Crystal record: CoPdZn3 (P4/mmm)

The starting structure is that of Pd2Cu3 (P4/mmm), with the Pd on one of its sites replaced by Co, and Cu replaced by Zn.

Method
VASP relaxed the atoms and the lattice in PBE, with PBE PAW potentials (Co, Zn, Pd), a 520 eV cutoff, Gaussian smearing of 0.1 eV and 9×9×2 k-points along the computed cell's own vectors. The spins are collinear and spin–orbit coupling is left out, so no moment has an orbital part. An atom's moment is the part within a sphere round it, so the atoms' moments needn't add up to the cell's.

Computing times, on virtual CPUs of a shared Intel Xeon server
Method | k-points | Work | Runs | Total CPU time
PBE (VASP) | 9×9×2 | 1 cell of 10 atoms, relaxed | 8 | 3.5 h
A total includes any relaxation, mostly from another method's geometry, and further runs for band edges, spin states, other properties or references, whose cells and meshes can differ.

The PBE formation energy is against the pure elements, each relaxed by the same method, and has no fitted corrections. In a test on known compounds, such values lay typically 0.05 eV per atom from measured enthalpies, and over 0.18 in one case of ten. It doesn't show whether the crystal is stable against other compounds.

Structure
The crystal is tetragonal, P4/mmm (No. 123), with a = 2.965 Å, c = 15.310 Å. These and the sites are of the conventional cell, and the computed one has 10 atoms.

Element | Site | Position | Spin moment in PBE (μB)
Co | 2g | 0, 0, 0.1976 | 0.00
Zn | 2h | 1/2, 1/2, 0.1091 | 0.00
Zn | 2h | 1/2, 1/2, 0.2875 | 0.00
Zn | 1d | 1/2, 1/2, 1/2 | 0.00
Zn | 1a | 0, 0, 0 | 0.00
Pd | 2g | 0, 0, 0.3951 | 0.00

Results
Net spin moment of the 10-atom cell: PBE gives 0.00 μB
Formation energy: PBE gives −0.209 eV/atom
Volume: PBE gives 13.46 Å³ per atom

In PBE the state given has no atom with a moment of 0.1 μB or more, and no gap or one of under 0.1 eV. Its spins started with sizes of 2.5 μB on Co. The crystal was first relaxed from a start with parallel spins, and two other patterns of signs were then tried at that geometry. Both ended with much the same moments as the first. An order that wasn't tried may lie lower. The relaxation kept the symmetry of the atoms and their starting spins. Any distortions of under 0.02 Å were then averaged out.